Relaxed structures: Re3B

A uniaxial stress strained Re3B along [100]. Positive strain is tensile. The atoms and the rest of the lattice relaxed, so that the only stress is the imposed one.

Re3B (Cmcm), unstable to distortion according to a learned potential, relaxed in PBE (VASP):
{"group": "Cmcm", "cell": {"a": 2.904, "b": 9.398, "c": 7.346}, "sites": [["B", "4c", 0, 0.255, 0.25], ["Re", "4c", 0, 0.424, 0.75], ["Re", "8f", 0, 0.1327, 0.5653]]}

Re3B (Cmcm), -0.8% uniaxial strain along [100], relaxed in PBE (VASP):
{"group": "Cmcm", "cell": {"a": 2.881, "b": 9.421, "c": 7.367}, "sites": [["B", "4c", 0, 0.2551, 0.25], ["Re", "4c", 0, 0.424, 0.75], ["Re", "8f", 0, 0.1323, 0.5657]]}

Re3B (Cmcm), -1.6% uniaxial strain along [100], relaxed in PBE (VASP):
{"group": "Cmcm", "cell": {"a": 2.858, "b": 9.444, "c": 7.387}, "sites": [["B", "4c", 0, 0.2553, 0.25], ["Re", "4c", 0, 0.4241, 0.75], ["Re", "8f", 0, 0.1318, 0.566]]}

Re3B (Cmcm), -2.4% uniaxial strain along [100], relaxed in PBE (VASP):
{"group": "Cmcm", "cell": {"a": 2.835, "b": 9.467, "c": 7.407}, "sites": [["B", "4c", 0, 0.2554, 0.25], ["Re", "4c", 0, 0.4241, 0.75], ["Re", "8f", 0, 0.1314, 0.5662]]}

Re3B (Cmcm), -2.4% uniaxial strain along [100], other dimensions held, relaxed in PBE (VASP):
{"group": "Cmcm", "cell": {"a": 2.835, "b": 9.398, "c": 7.346}, "sites": [["B", "4c", 0, 0.2551, 0.25], ["Re", "4c", 0, 0.4245, 0.75], ["Re", "8f", 0, 0.1319, 0.5656]]}
